Computed properties of CaScPt2Zn (I-4m2)

This crystal was derived from SrScPt2Zn (I-4m2) by replacing Sr by Ca.

Method
The geometry is from r2SCAN (500 eV cutoff) under symmetry constraints. Values from the hybrid HSE06 follow a separate relaxation.

Computing times, on virtual CPUs of a shared Intel Xeon server
Method | k-points | One run
r2SCAN | 9×9×9 | 2.3 min on 1 CPU
r2SCAN+SOC | 9×9×9 | 96 s on 2 CPUs
HISS | 7×7×7 | 1.8 min on 4 CPUs
HSE06 | 7×7×7 | 1.9 min on 4 CPUs
One run is the wall time to compute the 5-atom cell from scratch, at fixed geometry with those k-points, plus any analysis of its bands, orbitals and charges, which differs between methods.

The plasma energy is the unscreened one, from the bands' slopes on the Fermi surface, which was sampled on a fine grid of its own, and not on the k-mesh. It is not the plasmon's energy, which is shifted by transitions between bands. Among metals that have been measured, Drude fits to optical data mostly come within 10% of such values for simple and noble metals. They are up to about 40% lower for transition metals and their compounds, and lower still for strongly correlated ones. The mean over directions is a root mean square. Spin-orbit coupling can matter with Pt: in tests on metals with 5d elements, it lowered the plasma energy by 5% typically and 17% at most. The resistivity is only the part that phonons cause in a perfect, ordered crystal, by the Boltzmann equation with harmonic phonons and no thermal expansion. In tests, half of 74 compounds measured 1.1 to 2 times r2SCAN's value, or 1.2 to 2.1 times PBEsol's, in part from their defects. A quarter measured more, carbides often several times as much, and a few about a third less than was computed. Spin-orbit coupling is left out, and can matter with Pt: in tests with Ta, W, Re, Ir and Pt, leaving it out put the resistivity 4 to 36% low. The mean over directions is the inverse of the mean conductivity, and is near a polycrystal's value. HSE06 tends to make a metal's bands too wide and its moments too large, so a GGA is often nearer to measurement.

Properties
Property | r2SCAN | HSE06
Formation energy (eV/atom) | −0.984 | −0.983
Volume per atom (Å³) | 20.13 | 20.43
Resistivity from phonons at 300 K (mean over directions), in μΩ cm | 19.5 | n/a
Drude plasma energy (mean over directions), in eV | 4.08 | n/a

It has no band gap in r2SCAN. It has none in HISS or HSE06 either.

Stability
At 0 K, r2SCAN finds no imaginary vibration in a supercell of 135 atoms.

Structure
The crystal is tetragonal (I-4m2). Its primitive cell in fractional coordinates:
a, b, c = 4.094, 4.094, 6.668 Å; α, β, γ = 107.88°, 72.12°, 90°
Sc 0.25 0.25 0.5
Zn 0.75 0.75 0.5
Ca 0 0 0
Pt 0.3902 0.6098 0.2197
Pt 0.6098 0.3902 0.7803